Relaxed structures: VMnFe4

In VMnFe4, every V atom was replaced by Nb, Ta or W. Each began in the structure of VMnFe4, and the atoms and the lattice relaxed within its symmetry.

NbMnFe4 (P-6m2), spin-polarized, relaxed in PBEsol (GPAW):
{"group": "P-6m2", "cell": {"a": 4.681, "c": 7.64}, "sites": [["Fe", "2i", "2/3", "1/3", 0.2535], ["Fe", "3j", 0.3297, 0.1649, 0], ["Fe", "3k", 0.0088, 0.5044, 0.5], ["Mn", "2h", "1/3", "2/3", 0.1843], ["Nb", "2g", 0, 0, 0.307]]}

TaMnFe4 (P-6m2), spin-polarized, relaxed in PBEsol (GPAW):
{"group": "P-6m2", "cell": {"a": 4.682, "c": 7.656}, "sites": [["Fe", "2i", "2/3", "1/3", 0.2523], ["Fe", "3j", 0.3297, 0.1648, 0], ["Fe", "3k", 0.0081, 0.5041, 0.5], ["Mn", "2h", "1/3", "2/3", 0.1849], ["Ta", "2g", 0, 0, 0.3072]]}

TaMnFe4 (P-6m2), held on the lattice of VMnFe4, spin-polarized, relaxed in PBEsol (GPAW) (doubtful):
{"group": "P-6m2", "cell": {"a": 4.598, "c": 7.46}, "sites": [["Fe", "2i", "2/3", "1/3", 0.2502], ["Fe", "3j", 0.3279, 0.1639, 0], ["Fe", "3k", 0.0124, 0.5062, 0.5], ["Mn", "2h", "1/3", "2/3", 0.1663], ["Ta", "2g", 0, 0, 0.307]]}
